Relaxed structures: Mg2GeZnS4

Shear strain was applied to Mg2GeZnS4 between [100] and [001]. The strain is the decrease of the right angle between them, in hundredths of a radian. Only the atoms relaxed in the strained cells.

Mg2GeZnS4 (P4mm), unstable to distortion according to a learned potential, relaxed in r2SCAN (our DFT code):
{"group": "P4mm", "cell": {"a": 3.694, "c": 10.462}, "sites": [["Ge", "1b", 0.5, 0.5, 0.7589], ["Mg", "1a", 0, 0, 0.4979], ["Mg", "1b", 0.5, 0.5, 0.2482], ["S", "1a", 0, 0, 0.2422], ["S", "1a", 0, 0, 0.7551], ["S", "1b", 0.5, 0.5, 0.0018], ["S", "1b", 0.5, 0.5, 0.4923], ["Zn", "1a", 0, 0, 0.0036]]}

Mg2GeZnS4 (P4mm), +1.5% shear strain between [100] and [001], relaxed in r2SCAN (our DFT code) (doubtful: the cells may differ in a second way, such as a distortion that only some of them made, so their differences needn't come from the stated change):
{"group": "Pm", "cell": {"a": 3.694, "b": 3.694, "c": 10.464, "beta": 90.86}, "sites": [["Ge", "1b", 0.4886, 0.5, 0.2413], ["Mg", "1a", 0.0034, 0, 0.5024], ["Mg", "1b", 0.5031, 0.5, 0.7519], ["S", "1a", 0.0069, 0, 0.7584], ["S", "1a", 0.0346, 0, 0.2438], ["S", "1b", 0.5038, 0.5, 0.5079], ["S", "1b", 0.5163, 0.5, 0.9979], ["Zn", "1a", 0.9432, 0, 0.9964]]}

Mg2GeZnS4 (P4mm), +1.5% shear strain between [100] and [001], relaxed in PBEsol (our DFT code):
{"group": "Pm", "cell": {"a": 3.664, "b": 3.664, "c": 10.398, "beta": 90.86}, "sites": [["Ge", "1b", 0.5014, 0.5, 0.2431], ["Mg", "1a", 0.9985, 0, 0.5021], ["Mg", "1b", 0.5, 0.5, 0.7518], ["S", "1a", 0.0016, 0, 0.2458], ["S", "1a", 0.9998, 0, 0.7568], ["S", "1b", 0.4983, 0.5, 0.5052], ["S", "1b", 0.5013, 0.5, 0.9984], ["Zn", "1a", 0.9992, 0, 0.9969]]}

Mg2GeZnS4 (P4mm), +1.5% shear strain between [100] and [001], relaxed in LDA (CP2K) (doubtful: the cells may differ in a second way, such as a distortion that only some of them made, so their differences needn't come from the stated change):
{"group": "Pm", "cell": {"a": 3.641, "b": 3.641, "c": 10.355, "beta": 90.86}, "sites": [["Ge", "1b", 0.498, 0.5, 0.2421], ["Mg", "1a", 0.9998, 0, 0.5002], ["Mg", "1b", 0.5001, 0.5, 0.7519], ["S", "1a", 0.0032, 0, 0.7585], ["S", "1a", 0.0211, 0, 0.2444], ["S", "1b", 0.5012, 0.5, 0.5058], ["S", "1b", 0.5112, 0.5, 0.0003], ["Zn", "1a", 0.9655, 0, 0.9969]]}

Mg2GeZnS4 (P4mm), +3% shear strain between [100] and [001], relaxed in r2SCAN (our DFT code) (doubtful: the cells may differ in a second way, such as a distortion that only some of them made, so their differences needn't come from the stated change):
{"group": "Pm", "cell": {"a": 3.694, "b": 3.694, "c": 10.465, "beta": 91.72}, "sites": [["Ge", "1b", 0.4904, 0.5, 0.2415], ["Mg", "1a", 0.0011, 0, 0.5026], ["Mg", "1b", 0.5024, 0.5, 0.752], ["S", "1a", 0.0059, 0, 0.7583], ["S", "1a", 0.0372, 0, 0.2434], ["S", "1b", 0.5009, 0.5, 0.5077], ["S", "1b", 0.5175, 0.5, 0.9978], ["Zn", "1a", 0.9445, 0, 0.9967]]}

Mg2GeZnS4 (P4mm), +3% shear strain between [100] and [001], relaxed in PBEsol (our DFT code):
{"group": "Pm", "cell": {"a": 3.665, "b": 3.664, "c": 10.399, "beta": 91.72}, "sites": [["Ge", "1b", 0.5028, 0.5, 0.2431], ["Mg", "1a", 0.997, 0, 0.5021], ["Mg", "1b", 0.5, 0.5, 0.7518], ["S", "1a", 0.0033, 0, 0.2457], ["S", "1a", 0.9996, 0, 0.7568], ["S", "1b", 0.4965, 0.5, 0.5052], ["S", "1b", 0.5025, 0.5, 0.9984], ["Zn", "1a", 0.9984, 0, 0.9969]]}

Mg2GeZnS4 (P4mm), +3% shear strain between [100] and [001], relaxed in LDA (CP2K) (doubtful: the cells may differ in a second way, such as a distortion that only some of them made, so their differences needn't come from the stated change):
{"group": "Pm", "cell": {"a": 3.642, "b": 3.641, "c": 10.356, "beta": 91.72}, "sites": [["Ge", "1b", 0.4988, 0.5, 0.2421], ["Mg", "1a", 0.0009, 0, 0.5], ["Mg", "1b", 0.5001, 0.5, 0.752], ["S", "1a", 0.0027, 0, 0.7587], ["S", "1a", 0.022, 0, 0.2442], ["S", "1b", 0.5009, 0.5, 0.5058], ["S", "1b", 0.5108, 0.5, 0.0003], ["Zn", "1a", 0.9639, 0, 0.9969]]}

Mg2GeZnS4 (P4mm), +4.5% shear strain between [100] and [001], relaxed in r2SCAN (our DFT code) (doubtful: the cells may differ in a second way, such as a distortion that only some of them made, so their differences needn't come from the stated change):
{"group": "Pm", "cell": {"a": 3.695, "b": 3.694, "c": 10.467, "beta": 92.58}, "sites": [["Ge", "1b", 0.4925, 0.5, 0.2414], ["Mg", "1a", 0.9986, 0, 0.5029], ["Mg", "1b", 0.5019, 0.5, 0.7521], ["S", "1a", 0.0051, 0, 0.7584], ["S", "1a", 0.041, 0, 0.2429], ["S", "1b", 0.4977, 0.5, 0.5078], ["S", "1b", 0.5188, 0.5, 0.9976], ["Zn", "1a", 0.9443, 0, 0.9969]]}

Mg2GeZnS4 (P4mm), +4.5% shear strain between [100] and [001], relaxed in PBEsol (our DFT code):
{"group": "Pm", "cell": {"a": 3.665, "b": 3.664, "c": 10.4, "beta": 92.58}, "sites": [["Ge", "1b", 0.5043, 0.5, 0.243], ["Mg", "1a", 0.9954, 0, 0.5021], ["Mg", "1b", 0.4999, 0.5, 0.7518], ["S", "1a", 0.0051, 0, 0.2457], ["S", "1a", 0.9993, 0, 0.7569], ["S", "1b", 0.4946, 0.5, 0.5052], ["S", "1b", 0.5037, 0.5, 0.9984], ["Zn", "1a", 0.9977, 0, 0.9969]]}
